Relaxed structures from a DFT study of Al on Hf's site in HfO2 (P21/c)

They can include metastable forms, forms that only their symmetry keeps from distorting, and reference structures, such as a clean host or a free molecule. Many lattices were held, and may come from another functional.

A supercell with the defect (1 Al, 23 Hf and 48 O atoms, charge +1), relaxed in r2SCAN:
72
Lattice="5.95 -5.1583 -5.2013 5.95 5.1583 -5.2013 9.3195 0 5.1823" pbc="T T T"
Al 12.838 -0.195 -8.662
O 11.06 1.332 -7.852
O 11.747 -1.322 -7.686
O 13.491 0.847 -7.192
O 8.381 0.816 -6.954
Hf 15.225 -0.192 -6.764
Hf 10.138 -0.173 -6.731
Hf 7.271 2.367 -6.265
O 14.056 -1.697 -6.038
O 8.991 3.421 -6.024
O 8.973 -1.794 -5.891
O 15.894 1.252 -5.352
O 10.802 1.249 -5.293
O 6.22 -1.238 -5.11
O 11.323 -1.231 -5.091
O 16.363 -1.248 -5.112
O 6.171 3.993 -5.013
O 6.951 -3.822 -4.553
O 13.148 1.663 -4.493
O 8.016 1.704 -4.387
Hf 14.792 -2.358 -4.159
Hf 14.822 2.777 -4.162
Hf 9.91 -2.281 -4.095
Hf 9.73 2.796 -4.133
Hf 4.643 -2.342 -4.045
Hf 6.849 0.202 -3.696
Hf 17.011 0.22 -3.709
Hf 11.963 0.264 -3.684
O 8.549 4.299 -3.456
O 8.539 -0.973 -3.401
O 13.631 -0.88 -3.399
O 18.683 -0.922 -3.359
O 10.375 -3.807 -2.736
O 5.284 1.327 -2.709
O 10.366 1.333 -2.716
O 15.453 1.329 -2.743
O 5.777 -1.322 -2.496
O 10.906 -1.306 -2.497
O 15.933 -1.309 -2.542
O 10.841 3.851 -2.5
O 12.716 -4.283 -1.807
O 7.597 0.849 -1.816
O 2.485 0.889 -1.775
O 12.692 0.914 -1.826
Hf 4.192 -0.213 -1.508
Hf 9.294 -0.236 -1.524
Hf 14.374 -0.196 -1.526
Hf 6.403 -2.841 -1.153
Hf 16.593 -2.713 -1.232
Hf 11.543 -2.796 -1.074
Hf 6.425 2.329 -1.107
Hf 11.471 2.37 -1.086
O 8.123 -1.731 -0.832
O 13.221 -1.693 -0.782
O 13.2 3.449 -0.803
O 15.021 -3.782 -0.192
O 9.921 1.243 -0.132
O 4.812 1.269 -0.101
O 15.018 1.274 -0.123
O 10.434 -1.254 0.097
O 5.345 -1.244 0.097
O 12.254 -3.454 0.8
O 7.14 1.696 0.773
O 12.23 1.706 0.783
Hf 13.947 2.802 1.069
Hf 5.986 0.192 1.509
Hf 11.065 0.218 1.5
O 7.681 -0.913 1.8
O 12.776 -0.857 1.8
O 9.5 1.335 2.448
O 10 -1.334 2.709
Hf 8.439 -0.282 3.653

A supercell with the defect (1 Al, 47 Hf and 96 O atoms, charge +1), relaxed in r2SCAN:
144
Lattice="-4.2297 10.3166 -5.1886 -4.2297 -10.3166 -5.1886 -6.8102 0 10.3962" pbc="T T T"
Al -7.533 -0.178 -8.623
O -8.607 -1.324 -7.665
O -6.873 0.837 -7.138
O -6.845 -4.302 -6.962
Hf -10.214 -0.179 -6.71
Hf -8.011 2.315 -6.316
Hf -8.009 -2.8 -6.244
O -6.292 -1.704 -5.995
O -6.289 3.415 -6.004
O -4.459 -8.944 -5.358
O -4.482 -3.907 -5.296
O -9.571 1.248 -5.27
O -4.482 1.239 -5.311
O -4.479 6.41 -5.29
O -9.067 -1.248 -5.076
O -7.261 -3.441 -4.371
O -7.238 1.662 -4.436
O -7.264 6.861 -4.384
Hf -5.543 -2.366 -4.103
Hf -10.628 -2.346 -4.103
Hf -5.559 2.78 -4.118
Hf -5.554 7.963 -4.1
Hf -5.546 -7.509 -4.038
Hf -3.338 -4.961 -3.68
Hf -8.438 -4.941 -3.66
Hf -8.427 0.206 -3.67
Hf -3.341 0.203 -3.671
Hf -8.431 5.362 -3.667
Hf -3.357 5.373 -3.666
O -6.719 -6.013 -3.382
O -6.71 -0.871 -3.387
O -11.805 -0.842 -3.389
O -6.725 4.274 -3.394
O -5.031 -8.984 -2.662
O -9.997 -3.821 -2.692
O -4.896 -3.839 -2.702
O -9.987 1.326 -2.687
O -4.879 1.321 -2.701
O -4.916 6.497 -2.69
O -4.408 -6.484 -2.477
O -9.504 -1.322 -2.474
O -4.399 -1.335 -2.477
O -9.517 3.824 -2.462
O -4.412 3.83 -2.48
O -7.697 -4.295 -1.769
O -2.593 -4.316 -1.798
O -12.781 0.898 -1.766
O -7.674 0.871 -1.79
O -2.557 0.861 -1.767
O -7.699 6.01 -1.776
Hf -5.982 -5.374 -1.494
Hf -11.077 -0.206 -1.505
Hf -5.963 -0.22 -1.508
Hf -5.975 4.94 -1.508
Hf -8.86 -2.784 -1.072
Hf -3.774 -2.814 -1.078
Hf -8.84 2.352 -1.086
Hf -3.754 2.366 -1.068
Hf -8.849 7.53 -1.078
O -7.155 -6.875 -0.79
O -2.04 -1.756 -0.821
O -12.238 -1.714 -0.798
O -7.144 -1.711 -0.794
O -7.145 3.436 -0.8
O -2.037 3.432 -0.791
O -7.139 8.593 -0.804
O -12.244 3.383 -0.686
O -10.426 -3.894 -0.098
O -5.342 -3.908 -0.101
O -10.461 1.279 -0.085
O -5.333 1.252 -0.105
O -10.42 6.411 -0.098
O -5.341 6.405 -0.093
O -9.941 -6.395 0.113
O -4.849 -6.415 0.12
O -4.833 -1.255 0.113
O -9.935 -1.232 0.119
O -9.901 3.94 0.137
O -4.839 3.907 0.117
O -14.234 1.323 0.649
O -8.138 -8.589 0.824
O -13.226 -3.426 0.844
O -8.12 -3.433 0.824
O -8.148 1.735 0.823
O -3.029 1.72 0.822
O -8.122 6.914 0.825
Hf -6.405 -7.529 1.088
Hf -11.506 -2.351 1.091
Hf -6.402 -2.363 1.087
Hf -6.407 2.797 1.088
Hf -11.315 2.881 1.127
Hf -9.295 -4.921 1.514
Hf -9.29 0.207 1.529
Hf -4.205 0.217 1.522
Hf -9.253 5.43 1.546
O -7.607 -6.05 1.837
O -12.681 -0.851 1.774
O -7.581 -0.855 1.792
O -2.502 -0.875 1.798
O -12.69 4.176 1.824
O -7.565 4.32 1.795
O -10.854 -3.816 2.5
O -5.784 -3.849 2.498
O -5.784 1.329 2.486
O -10.882 1.363 2.484
O -10.863 6.481 2.505
O -10.374 -6.459 2.681
O -10.39 -1.308 2.72
O -5.285 -1.339 2.709
O -5.274 3.831 2.712
O -10.323 3.855 2.718
O -10.356 8.982 2.731
O -8.567 -4.318 3.427
O -8.576 0.848 3.42
O -3.504 0.839 3.428
O -8.549 6.044 3.431
Hf -11.949 -5.362 3.699
Hf -6.846 -5.363 3.68
Hf -11.952 -0.204 3.674
Hf -6.842 -0.216 3.683
Hf -11.937 4.932 3.705
Hf -6.829 4.955 3.686
Hf -9.72 -7.871 3.985
Hf -9.734 -2.79 4.128
Hf -9.722 2.357 4.138
Hf -4.641 2.367 4.118
Hf -9.724 7.535 4.155
O -8.012 -1.727 4.391
O -8.014 3.444 4.385
O -6.208 1.254 5.081
O -10.769 -6.406 5.299
O -10.787 -1.258 5.322
O -5.709 -1.246 5.31
O -10.803 3.904 5.313
O -10.822 9.151 5.391
O -8.968 -3.475 6.004
O -8.991 1.713 6.01
Hf -7.263 -2.383 6.272
Hf -7.285 2.803 6.257
Hf -5.063 0.217 6.703
O -8.434 -0.885 7.002
O -8.447 4.302 6.992
O -6.627 1.339 7.665
Hf -7.696 -0.28 8.867

A supercell with the defect (1 Al, 23 Hf and 48 O atoms, charge +1), relaxed in HSE06:
72
Lattice="5.9533 -5.1465 -5.1997 5.9533 5.1465 -5.1997 9.3196 0 5.1751" pbc="T T T"
Al 12.837 -0.19 -8.649
O 11.077 1.325 -7.854
O 11.741 -1.318 -7.68
O 13.5 0.854 -7.193
O 8.393 0.829 -6.965
Hf 15.224 -0.191 -6.762
Hf 10.139 -0.169 -6.73
Hf 7.272 2.364 -6.259
O 14.05 -1.683 -6.024
O 8.983 3.429 -6.008
O 8.969 -1.78 -5.876
O 15.905 1.253 -5.352
O 10.811 1.252 -5.293
O 6.214 -1.239 -5.104
O 11.319 -1.225 -5.087
O 16.357 -1.246 -5.11
O 6.16 3.975 -5.01
O 6.952 -3.833 -4.581
O 13.157 1.651 -4.503
O 8.025 1.688 -4.399
Hf 14.791 -2.351 -4.161
Hf 14.822 2.773 -4.163
Hf 9.912 -2.271 -4.092
Hf 9.727 2.792 -4.134
Hf 4.638 -2.336 -4.044
Hf 6.851 0.202 -3.692
Hf 17.015 0.221 -3.709
Hf 11.967 0.266 -3.683
O 8.536 -0.977 -3.388
O 13.624 -0.887 -3.388
O 8.537 4.277 -3.439
O 18.677 -0.932 -3.348
O 10.379 -3.797 -2.737
O 5.292 1.322 -2.708
O 10.375 1.331 -2.717
O 15.463 1.327 -2.746
O 5.768 -1.317 -2.494
O 10.901 -1.299 -2.496
O 15.927 -1.301 -2.542
O 10.832 3.846 -2.5
O 12.721 -4.262 -1.822
O 2.494 0.904 -1.788
O 7.603 0.859 -1.827
O 12.701 0.926 -1.84
Hf 4.19 -0.21 -1.509
Hf 9.292 -0.233 -1.526
Hf 14.372 -0.194 -1.529
Hf 6.404 -2.833 -1.151
Hf 16.597 -2.702 -1.237
Hf 11.544 -2.789 -1.073
Hf 6.425 2.325 -1.104
Hf 11.472 2.367 -1.086
O 8.115 -1.715 -0.82
O 13.214 -1.678 -0.772
O 13.19 3.456 -0.793
O 15.038 -3.776 -0.19
O 9.927 1.243 -0.134
O 4.816 1.271 -0.101
O 15.026 1.271 -0.127
O 10.426 -1.251 0.097
O 5.334 -1.239 0.098
O 12.263 -3.458 0.783
O 7.145 1.682 0.761
O 12.237 1.69 0.765
Hf 13.945 2.796 1.063
Hf 5.983 0.193 1.51
Hf 11.065 0.219 1.499
O 7.671 -0.92 1.81
O 12.766 -0.866 1.809
O 9.507 1.334 2.444
O 9.989 -1.326 2.707
Hf 8.431 -0.279 3.648

A supercell with the defect (1 Al, 23 Hf and 48 O atoms, charge +1), relaxed in PBEsol:
72
Lattice="5.9388 -5.1564 -5.1834 5.9388 5.1564 -5.1834 9.2859 0 5.1461" pbc="T T T"
Al 12.802 -0.182 -8.624
O 11.041 1.323 -7.826
O 11.714 -1.333 -7.664
O 13.459 0.839 -7.148
O 8.355 0.804 -6.914
Hf 10.115 -0.181 -6.706
Hf 15.197 -0.198 -6.744
Hf 7.246 2.363 -6.24
O 14.025 -1.711 -6.039
O 8.973 3.407 -6.018
O 8.959 -1.804 -5.886
O 10.766 1.248 -5.273
O 15.845 1.252 -5.331
O 6.212 -1.236 -5.101
O 11.299 -1.226 -5.085
O 16.324 -1.242 -5.115
O 6.159 3.996 -5.006
O 6.92 -3.8 -4.53
O 13.1 1.688 -4.463
O 7.987 1.722 -4.358
Hf 14.756 -2.349 -4.157
Hf 14.787 2.786 -4.156
Hf 9.888 -2.278 -4.087
Hf 9.707 2.803 -4.124
Hf 4.64 -2.337 -4.033
Hf 6.824 0.208 -3.684
Hf 16.958 0.23 -3.708
Hf 11.923 0.27 -3.677
O 8.537 4.318 -3.459
O 8.521 -0.96 -3.407
O 13.599 -0.86 -3.413
O 18.635 -0.903 -3.381
O 10.342 -3.801 -2.721
O 5.261 1.324 -2.694
O 10.329 1.335 -2.706
O 15.402 1.334 -2.734
O 15.89 -1.308 -2.559
O 5.766 -1.323 -2.494
O 10.884 -1.305 -2.502
O 10.817 3.847 -2.508
O 12.67 -4.298 -1.796
O 7.567 0.834 -1.8
O 2.468 0.874 -1.756
O 12.644 0.895 -1.81
Hf 4.182 -0.217 -1.506
Hf 9.272 -0.241 -1.529
Hf 14.337 -0.201 -1.535
Hf 16.536 -2.718 -1.248
Hf 6.376 -2.841 -1.148
Hf 11.501 -2.799 -1.079
Hf 6.399 2.321 -1.105
Hf 11.431 2.365 -1.093
O 8.104 -1.744 -0.849
O 13.19 -1.71 -0.808
O 13.169 3.427 -0.832
O 14.967 -3.779 -0.207
O 9.883 1.241 -0.134
O 4.792 1.265 -0.097
O 14.965 1.27 -0.128
O 5.331 -1.241 0.083
O 10.407 -1.249 0.077
O 12.207 -3.433 0.799
O 7.107 1.715 0.78
O 12.179 1.726 0.783
Hf 13.905 2.805 1.048
Hf 5.958 0.199 1.498
Hf 11.022 0.224 1.481
O 7.661 -0.891 1.767
O 12.741 -0.84 1.76
O 9.457 1.337 2.431
O 9.971 -1.334 2.675
Hf 8.411 -0.284 3.626
